Tetragonal HfNb5V2N8 from first principles

The starting structure is that of NbN (Fm-3m), with 1/4 of the Nb replaced by V and 1/8 of the Nb replaced by Hf in one ordered arrangement.

The geometry is from PBEsol (our DFT code, 420 eV cutoff) under symmetry constraints. Single-point runs followed with r2SCAN (VASP) and r2SCAN-L (VASP). Values from the machine-learned potential SevenNet-l3i5 follow a separate relaxation.

Computing times, on virtual CPUs of a shared AMD EPYC server
Method | k-points | One run
PBEsol (our DFT code) | 11×11×2 | 68 s on 2 CPUs
r2SCAN (VASP) | 11×11×2 | not given
r2SCAN-L (VASP) | 11×11×2 | not given
HSE06 (our DFT code) | 6×6×1 | 1.9 min on 2 CPUs
HSE03 (our DFT code) | 6×6×1 | 1.8 min on 2 CPUs
SevenNet-l3i5 | n/a | under 1 s on 1 CPU
One run is the wall time to compute the 16-atom cell from scratch, at fixed geometry with those k-points, plus any analysis of its bands, orbitals and charges, which differs between methods.

r2SCAN-L is an orbital-free form of r2SCAN, which takes the density's Laplacian in place of the kinetic energy density. The density of states is a broadened average over interpolated bands, and can be 20% or more from the value at the Fermi level itself. The spins were started parallel, and another order may lie lower.

The crystal is tetragonal (P4mm). Its primitive cell in extended XYZ format, in Å:
16
Lattice="3.0588 0 0 0 3.0588 0 0 0 17.5075" pbc="T T T"
N 0 0 17.427
N 1.529 1.529 15.266
N 0 0 13.144
N 1.529 1.529 11.163
N 0 0 8.698
N 1.529 1.529 6.713
N 0 0 4.252
N 1.529 1.529 2.11
V 1.529 1.529 13.214
V 1.529 1.529 17.319
Nb 0 0 15.318
Nb 0 0 10.999
Nb 1.529 1.529 8.973
Nb 0 0 6.465
Nb 1.529 1.529 4.487
Hf 0 0 2.021

At 0 K, PBEsol finds it unstable, with imaginary vibration at the zone centre (down to 101i cm⁻¹).

Property | Method and value
Formation energy (eV/atom) | PBEsol gives −1.234, SevenNet-l3i5 gives −1.040
Bulk modulus (GPa) | SevenNet-l3i5 gives 256
Density of states within 0.4 eV of E_F (states/eV per atom) | PBEsol gives 0.55, r2SCAN gives 0.44, r2SCAN-L gives 0.49

PBEsol+DMFT in the program w2dynamics has no result, as it moved more charge than its fixed density allows.